Relaxed structures: MgCdW2O8

A uniaxial stress strained MgCdW2O8 along [001]. Positive strain is tensile. Indices refer to the conventional cell of the ordered crystal (P2). The atoms and the rest of the lattice relaxed, so that the only stress is the imposed one.

MgCdW2O8 (P2), relaxed in r2SCAN (VASP) (doubtful):
{"group": "P2", "cell": {"a": 4.859, "b": 5.81, "c": 5.032, "beta": 91.15}, "sites": [["Cd", "1d", 0.5, 0.6818, 0.5], ["Mg", "1c", 0.5, 0.3215, 0], ["O", "2e", 0.1982, 0.9027, 0.6918], ["O", "2e", 0.2182, 0.1071, 0.1934], ["O", "2e", 0.2509, 0.6207, 0.1252], ["O", "2e", 0.251, 0.3658, 0.6585], ["W", "1a", 0, 0.8234, 0], ["W", "1b", 0, 0.1808, 0.5]]}

MgCdW2O8 (P2), +1.2% uniaxial strain along [001], relaxed in r2SCAN (VASP) (doubtful):
{"group": "P2", "cell": {"a": 4.839, "b": 5.786, "c": 5.092, "beta": 91.39}, "sites": [["Cd", "1d", 0.5, 0.6812, 0.5], ["Mg", "1c", 0.5, 0.3231, 0], ["O", "2e", 0.1981, 0.9013, 0.6933], ["O", "2e", 0.2183, 0.1079, 0.195], ["O", "2e", 0.2514, 0.3655, 0.6578], ["O", "2e", 0.252, 0.6212, 0.1244], ["W", "1a", 0, 0.8248, 0], ["W", "1b", 0, 0.1792, 0.5]]}

MgCdW2O8 (P2), +1.2% uniaxial strain along [001], relaxed in PBE (VASP):
{"group": "P2", "cell": {"a": 4.888, "b": 5.867, "c": 5.134, "beta": 91.35}, "sites": [["Cd", "1d", 0.5, 0.6807, 0.5], ["Mg", "1c", 0.5, 0.3218, 0], ["O", "2e", 0.1975, 0.9011, 0.693], ["O", "2e", 0.2161, 0.1084, 0.1947], ["O", "2e", 0.2509, 0.3629, 0.6565], ["O", "2e", 0.2512, 0.6243, 0.1235], ["W", "1a", 0, 0.8266, 0], ["W", "1b", 0, 0.1775, 0.5]]}

MgCdW2O8 (P2), +2.4% uniaxial strain along [001], relaxed in r2SCAN (VASP) (doubtful):
{"group": "P2", "cell": {"a": 4.821, "b": 5.764, "c": 5.153, "beta": 91.61}, "sites": [["Cd", "1d", 0.5, 0.6807, 0.5], ["Mg", "1c", 0.5, 0.3246, 0], ["O", "2e", 0.1979, 0.8998, 0.6947], ["O", "2e", 0.2182, 0.1089, 0.1964], ["O", "2e", 0.2518, 0.3651, 0.6569], ["O", "2e", 0.2531, 0.6218, 0.1234], ["W", "1a", 0, 0.8262, 0], ["W", "1b", 0, 0.1775, 0.5]]}

MgCdW2O8 (P2), +2.4% uniaxial strain along [001], relaxed in PBE (VASP):
{"group": "P2", "cell": {"a": 4.87, "b": 5.842, "c": 5.195, "beta": 91.53}, "sites": [["Cd", "1d", 0.5, 0.6801, 0.5], ["Mg", "1c", 0.5, 0.3237, 0], ["O", "2e", 0.1972, 0.8995, 0.6943], ["O", "2e", 0.216, 0.1094, 0.196], ["O", "2e", 0.2514, 0.3625, 0.6554], ["O", "2e", 0.2523, 0.6248, 0.1223], ["W", "1a", 0, 0.8279, 0], ["W", "1b", 0, 0.1759, 0.5]]}

MgCdW2O8 (P2), +3.6% uniaxial strain along [001], relaxed in r2SCAN (VASP) (doubtful):
{"group": "P2", "cell": {"a": 4.803, "b": 5.742, "c": 5.213, "beta": 91.82}, "sites": [["Cd", "1d", 0.5, 0.6802, 0.5], ["Mg", "1c", 0.5, 0.3261, 0], ["O", "2e", 0.1976, 0.8982, 0.6959], ["O", "2e", 0.2181, 0.1099, 0.1978], ["O", "2e", 0.2522, 0.3646, 0.6559], ["O", "2e", 0.2541, 0.6224, 0.1224], ["W", "1a", 0, 0.8276, 0], ["W", "1b", 0, 0.1758, 0.5]]}

MgCdW2O8 (P2), +3.6% uniaxial strain along [001], relaxed in PBE (VASP):
{"group": "P2", "cell": {"a": 4.854, "b": 5.819, "c": 5.256, "beta": 91.69}, "sites": [["Cd", "1d", 0.5, 0.6795, 0.5], ["Mg", "1c", 0.5, 0.3254, 0], ["O", "2e", 0.1968, 0.8979, 0.6954], ["O", "2e", 0.2158, 0.1104, 0.1971], ["O", "2e", 0.2518, 0.362, 0.6542], ["O", "2e", 0.2533, 0.6253, 0.1211], ["W", "1a", 0, 0.8293, 0], ["W", "1b", 0, 0.1743, 0.5]]}

MgCdW2O8 (P2), +3.6% uniaxial strain along [001], other dimensions held, relaxed in r2SCAN (VASP) (doubtful):
{"group": "P2", "cell": {"a": 4.859, "b": 5.809, "c": 5.213, "beta": 91.18}, "sites": [["Cd", "1d", 0.5, 0.6797, 0.5], ["Mg", "1c", 0.5, 0.3249, 0], ["O", "2e", 0.1959, 0.8985, 0.6943], ["O", "2e", 0.2157, 0.1099, 0.1962], ["O", "2e", 0.2507, 0.3622, 0.6535], ["O", "2e", 0.2523, 0.6255, 0.1217], ["W", "1a", 0, 0.8272, 0], ["W", "1b", 0, 0.1759, 0.5]]}

MgCdW2O8 (P2), +3.6% uniaxial strain along [001], other dimensions held, relaxed in PBE (VASP):
{"group": "P2", "cell": {"a": 4.907, "b": 5.893, "c": 5.256, "beta": 91.19}, "sites": [["Cd", "1d", 0.5, 0.6795, 0.5], ["Mg", "1c", 0.5, 0.3231, 0], ["O", "2e", 0.1952, 0.8985, 0.6943], ["O", "2e", 0.2136, 0.1103, 0.1961], ["O", "2e", 0.2504, 0.3596, 0.6522], ["O", "2e", 0.2515, 0.6286, 0.1208], ["W", "1a", 0, 0.829, 0], ["W", "1b", 0, 0.1743, 0.5]]}
